Relaxed structures: Pd5Ag2Te

In Pd5Ag2Te, one Te atom in 4 was replaced by Se, Br or I. All runs used one cell of 32 atoms, in which the atoms and the lattice relaxed.

Se substituting for Te in Pd5Ag2Te (I4mm), 1 in 4, relaxed in r2SCAN:
{"group": "I4mm", "cell": {"a": 9.564, "c": 11.542}, "sites": [["Ag", "8c", 0.2483, 0.2483, 0.4742], ["Ag", "8c", 0.2495, 0.2495, 0.7242], ["Pd", "2a", 0, 0, 0.0192], ["Pd", "2a", 0, 0, 0.5003], ["Pd", "4b", 0, 0.5, 0.2514], ["Pd", "8d", 0, 0.223, 0.8516], ["Pd", "8d", 0, 0.224, 0.3438], ["Pd", "8d", 0, 0.2719, 0.5985], ["Pd", "8d", 0, 0.277, 0.0972], ["Se", "2a", 0, 0, 0.23], ["Te", "2a", 0, 0, 0.7181], ["Te", "4b", 0, 0.5, 0.4682]]}

Se substituting for Te in Pd5Ag2Te (I4mm), 1 in 4, relaxed in PBEsol:
{"group": "I4mm", "cell": {"a": 9.441, "c": 11.46}, "sites": [["Ag", "8c", 0.2483, 0.2483, 0.4748], ["Ag", "8c", 0.2494, 0.2494, 0.725], ["Pd", "2a", 0, 0, 0.0143], ["Pd", "2a", 0, 0, 0.4983], ["Pd", "4b", 0, 0.5, 0.2496], ["Pd", "8d", 0, 0.2241, 0.3445], ["Pd", "8d", 0, 0.2245, 0.8522], ["Pd", "8d", 0, 0.2707, 0.5992], ["Pd", "8d", 0, 0.2752, 0.0983], ["Se", "2a", 0, 0, 0.2252], ["Te", "2a", 0, 0, 0.7169], ["Te", "4b", 0, 0.5, 0.4672]]}

Br substituting for Te in Pd5Ag2Te (I4mm), 1 in 4, relaxed in r2SCAN:
{"group": "I4mm", "cell": {"a": 9.378, "c": 12.062}, "sites": [["Ag", "8c", 0.2435, 0.2435, 0.2273], ["Ag", "8c", 0.2495, 0.2495, 0.9782], ["Br", "2a", 0, 0, 0.2218], ["Pd", "2a", 0, 0, 0.0043], ["Pd", "2a", 0, 0, 0.4889], ["Pd", "4b", 0, 0.5, 0.2417], ["Pd", "8d", 0, 0.2236, 0.8487], ["Pd", "8d", 0, 0.2446, 0.3605], ["Pd", "8d", 0, 0.2623, 0.6073], ["Pd", "8d", 0, 0.2857, 0.091], ["Te", "2a", 0, 0, 0.7045], ["Te", "4b", 0, 0.5, 0.4549]]}

Br substituting for Te in Pd5Ag2Te (I4mm), 1 in 4, relaxed in PBEsol:
{"group": "I4mm", "cell": {"a": 9.302, "c": 11.85}, "sites": [["Ag", "8c", 0.2452, 0.2452, 0.2272], ["Ag", "8c", 0.2496, 0.2496, 0.9777], ["Br", "2a", 0, 0, 0.2183], ["Pd", "2a", 0, 0, 0.0027], ["Pd", "2a", 0, 0, 0.4908], ["Pd", "4b", 0, 0.5, 0.2431], ["Pd", "8d", 0, 0.2248, 0.8492], ["Pd", "8d", 0, 0.2403, 0.3579], ["Pd", "8d", 0, 0.2653, 0.6052], ["Pd", "8d", 0, 0.2817, 0.0939], ["Te", "2a", 0, 0, 0.7067], ["Te", "4b", 0, 0.5, 0.4578]]}

I substituting for Te in Pd5Ag2Te (I4mm), 1 in 4, relaxed in r2SCAN:
{"group": "I4mm", "cell": {"a": 9.477, "c": 11.861}, "sites": [["Ag", "8c", 0.2477, 0.2477, 0.2266], ["Ag", "8c", 0.2493, 0.2493, 0.9772], ["I", "2a", 0, 0, 0.2199], ["Pd", "2a", 0, 0, 0.0009], ["Pd", "2a", 0, 0, 0.496], ["Pd", "4b", 0, 0.5, 0.2461], ["Pd", "8d", 0, 0.2251, 0.8483], ["Pd", "8d", 0, 0.2376, 0.3562], ["Pd", "8d", 0, 0.2691, 0.603], ["Pd", "8d", 0, 0.2808, 0.0949], ["Te", "2a", 0, 0, 0.7104], ["Te", "4b", 0, 0.5, 0.4604]]}

I substituting for Te in Pd5Ag2Te (I4mm), 1 in 4, relaxed in PBEsol:
{"group": "I4mm", "cell": {"a": 9.377, "c": 11.722}, "sites": [["Ag", "8c", 0.2482, 0.2482, 0.2268], ["Ag", "8c", 0.2493, 0.2493, 0.9771], ["I", "2a", 0, 0, 0.2172], ["Pd", "2a", 0, 0, 0.4958], ["Pd", "2a", 0, 0, 0.9982], ["Pd", "4b", 0, 0.5, 0.2459], ["Pd", "8d", 0, 0.2268, 0.8488], ["Pd", "8d", 0, 0.2353, 0.355], ["Pd", "8d", 0, 0.2693, 0.6024], ["Pd", "8d", 0, 0.2778, 0.0967], ["Te", "2a", 0, 0, 0.7116], ["Te", "4b", 0, 0.5, 0.4617]]}
